Relaxed structures: Ge2SbGaTe5

Biaxial strain was applied to Ge2SbGaTe5 in the (0001) plane. Positive strain is tensile. Indices refer to the conventional cell of the ordered crystal (P3m1). The atoms and the rest of the lattice relaxed, so that the only stress is the imposed one.

Ge2SbGaTe5 (P3m1), -1.2% biaxial strain in the (0001) plane, relaxed in rev-vdW-DF2 (VASP):
{"group": "P3m1", "cell": {"a": 4.145, "c": 16.989}, "sites": [["Ga", "1a", 0, 0, 0.3236], ["Ge", "1b", "1/3", "2/3", 0.1106], ["Ge", "1c", "2/3", "1/3", 0.9017], ["Sb", "1a", 0, 0, 0.6762], ["Te", "1a", 0, 0, 0.0043], ["Te", "1b", "1/3", "2/3", 0.4054], ["Te", "1b", "1/3", "2/3", 0.799], ["Te", "1c", "2/3", "1/3", 0.2089], ["Te", "1c", "2/3", "1/3", 0.5703]]}

Ge2SbGaTe5 (P3m1), +1.2% biaxial strain in the (0001) plane, relaxed in rev-vdW-DF2 (VASP):
{"group": "P3m1", "cell": {"a": 4.245, "c": 16.532}, "sites": [["Ga", "1a", 0, 0, 0.3244], ["Ge", "1b", "1/3", "2/3", 0.1106], ["Ge", "1c", "2/3", "1/3", 0.9014], ["Sb", "1a", 0, 0, 0.6748], ["Te", "1a", 0, 0, 0.005], ["Te", "1b", "1/3", "2/3", 0.4063], ["Te", "1b", "1/3", "2/3", 0.7991], ["Te", "1c", "2/3", "1/3", 0.2096], ["Te", "1c", "2/3", "1/3", 0.5689]]}

Ge2SbGaTe5 (P3m1), +2.4% biaxial strain in the (0001) plane, relaxed in rev-vdW-DF2 (VASP):
{"group": "P3m1", "cell": {"a": 4.296, "c": 16.279}, "sites": [["Ga", "1a", 0, 0, 0.3251], ["Ge", "1b", "1/3", "2/3", 0.1107], ["Ge", "1c", "2/3", "1/3", 0.901], ["Sb", "1a", 0, 0, 0.6738], ["Te", "1a", 0, 0, 0.0054], ["Te", "1b", "1/3", "2/3", 0.4072], ["Te", "1b", "1/3", "2/3", 0.799], ["Te", "1c", "2/3", "1/3", 0.21], ["Te", "1c", "2/3", "1/3", 0.5678]]}

Ge2SbGaTe5 (P3m1), +2.4% biaxial strain in the (0001) plane, other dimensions held, relaxed in rev-vdW-DF2 (VASP):
{"group": "P3m1", "cell": {"a": 4.296, "c": 16.77}, "sites": [["Ga", "1a", 0, 0, 0.3229], ["Ge", "1b", "1/3", "2/3", 0.1096], ["Ge", "1c", "2/3", "1/3", 0.902], ["Sb", "1a", 0, 0, 0.6781], ["Te", "1a", 0, 0, 0.004], ["Te", "1b", "1/3", "2/3", 0.4022], ["Te", "1b", "1/3", "2/3", 0.8002], ["Te", "1c", "2/3", "1/3", 0.2066], ["Te", "1c", "2/3", "1/3", 0.5745]]}
